Computed properties of Sr2Te5Se (Cmm2)

Sr2Te5Se was derived from SrTe3 (P-421m) by replacing 16.7% of the Te by Se in an ordered pattern.

We optimised the atoms and lattice with plane-wave HSE06 in VASP, keeping the symmetry. We then ran mTASK (VASP) on the result. For comparison we relaxed it with r2SCAN (VASP) and r2SCAN+rVV10 (VASP).

Computing times, on virtual CPUs of a shared Intel Xeon server
Method | k-points | One run
HSE06 (VASP) | 2×2×4 | 7.2 min on 2 CPUs
r2SCAN (VASP) | 3×3×6 | 5 min on 1 CPU
mTASK (VASP) | 3×3×6 | 2.9 min on 1 CPU
r2SCAN+rVV10 (VASP) | 3×3×6 | 4 min on 1 CPU
B3LYP (VASP) | 2×2×3 | 2.4 min on 2 CPUs
HSE06+BSE (VASP) | 4×4×8 | 50 min on 16 CPUs
One run is the wall time to compute the 8-atom cell from scratch, at fixed geometry with those k-points, plus any analysis of its bands, orbitals and charges, which differs between methods. Semilocal runs correct the energies, forces and stresses of HSE06 (VASP) for a coarse k-mesh, and a single run's time leaves them out. The time of a method with +BSE in its name includes its semilocal bands and screening, but not the run whose gap it borrows.

Spin-orbit coupling is left out of the properties listed below, though the crystal holds Te. Optical values are for the mean permittivity over polarisations, from direct transitions, broadened by 0.1 eV or more, and lack excitons, local fields and phonons. They have a k-mesh of their own (6×6×10), which can leave them a few per cent off. For HSE06 they come from its own bands, often on a coarser mesh. The onset of absorption is not the band gap. In tests on known crystals, it was typically 23% too low in PBEsol and 8% too low in r2SCAN, but 9% too high with the hybrid HSE06. In tests on transparent crystals, the index at 589 nm was typically 11% too high in PBEsol and 6% too high in r2SCAN, and 3 or 4% off with the hybrid HSE06. In tests on known crystals, the index and extinction at 193 nm were typically 0.1 off, and at times 0.6. A method whose gap is too narrow can find absorption in a crystal that is really transparent at that wavelength. mTASK is a more strongly nonlocal form of the meta-GGA TASK, made for the gaps of low-dimensional materials. The HSE06 k-mesh is coarse, which can put its gap about 0.05 eV off.

Property | HSE06 | r2SCAN | mTASK | r2SCAN+rVV10
Band gap (eV) | 1.16 | 0.75 | 1.22 | 0.69
Formation energy (eV/atom) | −0.898 | −0.933 | n/a | −0.946
Volume per atom (Å³) | 32.38 | 32.88 | n/a | 32.14
Onset of strong absorption (10 per μm), in eV | 2.14 | 1.70 | 2.22 | 1.64
Reflectance at 589 nm (%) | 35.5 | 42.5 | 31.8 | 44.3
Refractive index at 589 nm | 3.89 | 4.30 | 3.54 | 4.44
Extinction coefficient at 193 nm | 1.90 | 1.83 | 1.54 | 1.85

In HSE06 the gap is indirect; the valence edge is mainly Te p. The hybrid B3LYP in the program VASP disagrees on the band gap, giving 1.65 eV. Local-orbital AM05 in the program SIESTA disagrees on the band gap, giving 0.30 eV.

At 0 K, PBEsol in the program VASP finds no imaginary vibration at the zone centre. Its HSE06 energy of mixing from SrTe3 and SrSe3 in the P-421m structure is +30 meV/atom.

The crystal is orthorhombic, Cmm2 (No. 35), with a = 10.954 Å, b = 11.052 Å, c = 4.279 Å. Its sites are Sr 4c (1/4, 1/4, 0.993); Se 2a (0, 0, 0.175); Te 2b (0, 1/2, 0.856), 4d (0.1994, 0, 0.499), 4e (0, 0.2926, 0.492).